Relaxed structures: SiP2O7

In SiP2O7, every P atom was replaced by N or As. Each began in the structure of SiP2O7, and the atoms and the lattice relaxed within its symmetry.

SiN2O7 (P63/m), unstable to distortion according to a learned potential, relaxed in r2SCAN (VASP) (doubtful):
{"group": "P6_3/m", "cell": {"a": 4.308, "c": 12.021}, "sites": [["N", "4f", "1/3", "2/3", 0.6113], ["O", "2d", "1/3", "2/3", 0.75], ["O", "12i", 0.0476, 0.3564, 0.5866], ["Si", "2b", 0, 0, 0]]}

SiAs2O7 (P63/m), unstable to distortion according to a learned potential, relaxed in r2SCAN (VASP):
{"group": "P6_3/m", "cell": {"a": 4.851, "c": 12.64}, "sites": [["As", "4f", "1/3", "2/3", 0.6148], ["O", "2d", "1/3", "2/3", 0.75], ["O", "12i", 0.0263, 0.3084, 0.5826], ["Si", "2b", 0, 0, 0]]}

SiAs2O7 (P63/m), held on the lattice of SiP2O7, relaxed in r2SCAN (VASP):
{"group": "P6_3/m", "cell": {"a": 4.716, "c": 12.006}, "sites": [["As", "4f", "1/3", "2/3", 0.6116], ["O", "2d", "1/3", "2/3", 0.75], ["O", "12i", 0.0026, 0.3033, 0.5849], ["Si", "2b", 0, 0, 0]]}
